Crystal record: Zr6CuGe2 (P-62m)

Zr6CuGe2 was built from Sc6NiGa2 (P-62m) by replacing Ni by Cu, then replacing Sc by Zr, then replacing Ga by Ge.

Structure relaxed by r2SCAN in the program VASP. Relaxed separately: PBEsol (VASP), the machine-learned potential PET-OMat-S and vdW-DF2 (VASP).

Computing times, on virtual CPUs of a shared AMD EPYC server
Method | k-points | One run
r2SCAN (VASP) | 5×5×10 | not given
r2SCAN (GPAW) | 5×5×10 | 3.6 min on 8 CPUs
PBEsol (VASP) | 5×5×10 | not given
vdW-DF2 (VASP) | 5×5×10 | not given
PET-OMat-S | n/a | under 1 s on 1 CPU
PBEsol+DMFT (w2dynamics) | 10×6×6 | not given
One run is the wall time to compute the 9-atom cell from scratch, at fixed geometry with those k-points, plus any analysis of its bands, orbitals and charges, which differs between methods. DMFT's k-points and times are for primitive cells, which can have fewer atoms, and one run covers its bands and all the iterations of its loop.

vdW-DF2 is the second nonlocal van der Waals functional, made for molecules. The density of states is a broadened average over interpolated bands, and can be 20% or more from the value at the Fermi level itself.

The crystal is hexagonal (P-62m). Its primitive cell in extended XYZ format, in Å:
9
Lattice="7.5305 0 0 -3.7652 6.5216 0 0 0 3.6617" pbc="T T T"
Zr 3.076 0 0
Zr 2.227 3.858 0
Zr -1.538 2.664 0
Zr 5.606 0 1.831
Zr 0.962 1.667 1.831
Zr -2.803 4.855 1.831
Cu 0 0 0
Ge 0 4.348 1.831
Ge 3.765 2.174 1.831

Formation energy (eV/atom): r2SCAN gives −0.533, PBEsol gives −0.529, PET-OMat-S gives −0.502, vdW-DF2 gives −0.368
Volume per atom (Å³): r2SCAN gives 19.98, PBEsol gives 19.36, PET-OMat-S gives 20.03, vdW-DF2 gives 21.31
Bulk modulus (GPa): PET-OMat-S gives 110
Density of states within 0.4 eV of E_F (states/eV per atom): r2SCAN gives 1.00, PBEsol gives 1.06, vdW-DF2 gives 1.16

It has no band gap in r2SCAN, and the states at the Fermi level are mainly Zr d. Dynamical mean-field theory (PBEsol+DMFT in w2dynamics; U = 9.4 eV and J = 0.98 eV on Cu d) describes the paramagnet at 600 K. Such results depend on U and J. The paramagnet is a Fermi liquid. It has a mass enhancement of 1.0 and no large unscreened d moment.

At 0 K, PET-OMat-S finds no imaginary vibration in a supercell of 18 atoms.